Relaxed structures: ZnAl

In ZnAl, one Al atom in 16 was replaced by Si, In or Pb. All runs used one cell of 32 atoms, in which the atoms and the lattice relaxed.

Si substituting for Al in ZnAl (R-3m), 1 in 16, relaxed in PBE (VASP):
{"group": "R-3m", "cell": {"a": 11.418, "c": 13.478}, "sites": [["Al", "9e", 0, 0.5, 0], ["Al", "18f", 0, 0.2484, 0], ["Al", "18h", 0.0835, 0.167, 0.6658], ["Si", "3a", 0, 0, 0], ["Zn", "3b", 0, 0, 0.5], ["Zn", "9d", 0, 0.5, 0.5], ["Zn", "18g", 0, 0.2505, 0.5], ["Zn", "18h", 0.0833, 0.1665, 0.1678]]}

In substituting for Al in ZnAl (R-3m), 1 in 16, relaxed in PBE (VASP):
{"group": "R-3m", "cell": {"a": 11.632, "c": 13.327}, "sites": [["Al", "9e", 0, 0.5, 0], ["Al", "18f", 0, 0.2579, 0], ["Al", "18h", 0.0822, 0.1643, 0.671], ["In", "3a", 0, 0, 0], ["Zn", "3b", 0, 0, 0.5], ["Zn", "9d", 0, 0.5, 0.5], ["Zn", "18g", 0, 0.2437, 0.5], ["Zn", "18h", 0.09, 0.1801, 0.1665]]}

Pb substituting for Al in ZnAl (R-3m), 1 in 16, relaxed in PBE (VASP):
{"group": "R-3m", "cell": {"a": 11.849, "c": 13.117}, "sites": [["Al", "9e", 0, 0.5, 0], ["Al", "18f", 0, 0.265, 0], ["Al", "18h", 0.0805, 0.161, 0.6776], ["Pb", "3a", 0, 0, 0], ["Zn", "3b", 0, 0, 0.5], ["Zn", "9d", 0, 0.5, 0.5], ["Zn", "18g", 0, 0.235, 0.5], ["Zn", "18h", 0.0979, 0.1958, 0.1641]]}
